Computed properties of Cs2BrClF12 (R-3)

This crystal was modelled from CsClF6 (R-3) by replacing 50% of the Cl by Br in an ordered pattern.

Structure relaxed by HSE06 in the program VASP. Also run on that structure: G0W0@HSE06 (VASP). Relaxed separately: r2SCAN (VASP).

Computing times, on virtual CPUs of a shared Intel Xeon server
Method | k-points | One run
HSE06 (VASP) | 3×3×3 | 8.9 min on 16 CPUs
r2SCAN (VASP) | 4×4×4 | 4.7 min on 4 CPUs
r2SCAN+rVV10 (VASP) | 4×4×4 | 9.9 min on 4 CPUs
TASK (VASP) | 4×4×4 | 33 min on 2 CPUs
B1WC (VASP) | 3×3×3 | 3.5 min on 16 CPUs
G0W0@HSE06 (VASP) | 2×2×2 | 37 min on 16 CPUs
evGW0@PBEsol (VASP) | 2×2×2 | 15 min on 16 CPUs
G0W0+BSE (VASP) | 3×3×3 | 17 min on 16 CPUs
One run is the wall time to compute the 16-atom cell from scratch, at fixed geometry with those k-points, plus any analysis of its bands, orbitals and charges, which differs between methods. Semilocal runs correct the energies, forces and stresses of HSE06 (VASP) for a coarse k-mesh, and a single run's time leaves them out. The time of a method with +BSE in its name includes its semilocal bands and screening, but not the run whose gap it borrows.

The G0W0@HSE06 gap is rough, as its basis and k-mesh aren't fully converged. The formation energy's elemental references include the Br2 molecule. The HSE06 k-mesh is coarse, which can put its gap about 0.05 eV off.

The crystal is trigonal (R-3). Its primitive cell in fractional coordinates:
a, b, c = 7.103, 7.103, 7.103 Å; α, β, γ = 111.33°, 111.33°, 68.67°
F 0.1795 0.2409 0.4678
F 0.6778 0.7464 0.9824
F 0.3205 0.2591 0.0322
F 0.8222 0.7536 0.5176
F 0.2409 0.5322 0.8205
F 0.7464 0.0176 0.3222
F 0.2591 0.9678 0.6795
F 0.7536 0.4824 0.1778
F 0.5322 0.1795 0.7591
F 0.0176 0.6778 0.2536
F 0.9678 0.3205 0.7409
F 0.4824 0.8222 0.2464
Br 0.25 0.25 0.75
Cl 0.75 0.75 0.25
Cs 0.9988 0.9988 0.0012
Cs 0.5012 0.5012 0.4988

Br has 6 F at 1.86 Å; Cl has 6 F at 1.77 Å.

Property | HSE06 | G0W0@HSE06 | r2SCAN
Band gap (eV) | 4.85 | 7.34 | 3.72
Formation energy (eV/atom) | −1.287 | n/a | −1.466
Volume per atom (Å³) | 18.73 | n/a | 17.26

In HSE06 the gap is direct in this ordered cell. The self-consistent evGW0@PBEsol in the program VASP gives a band gap of 7.29 eV. Local-orbital LDA in the program SIESTA disagrees on the volume per atom, giving 14.58 Å³. Excitons were added by the Bethe-Salpeter equation (G0W0+BSE, in VASP), on PBEsol bands moved rigidly to the gap of G0W0@HSE06. A supercell's folded zone can make an indirect gap and its exciton count as direct. In tests, such excitons' binding energies lay up to 35% above those of published calculations. The ions are held still. In a polar crystal their screening weakens the real binding, at times severalfold if it is well under 1 eV. The equation's k-mesh and limited bands can put its refractive index 5% off, or 10% near the absorption edge. Too narrow a borrowed gap puts the excitons too low by as much, and an index too high. In G0W0+BSE, the lowest direct exciton's binding energy is 3.12 eV, the lowest bright exciton's energy is 4.99 eV and the mean refractive index at 589 nm is 1.57. The binding energy counts from the smallest direct gap, and that exciton is dark or weak.

At 0 K, the machine-learned potential SevenNet-0 finds no imaginary vibration at the zone centre.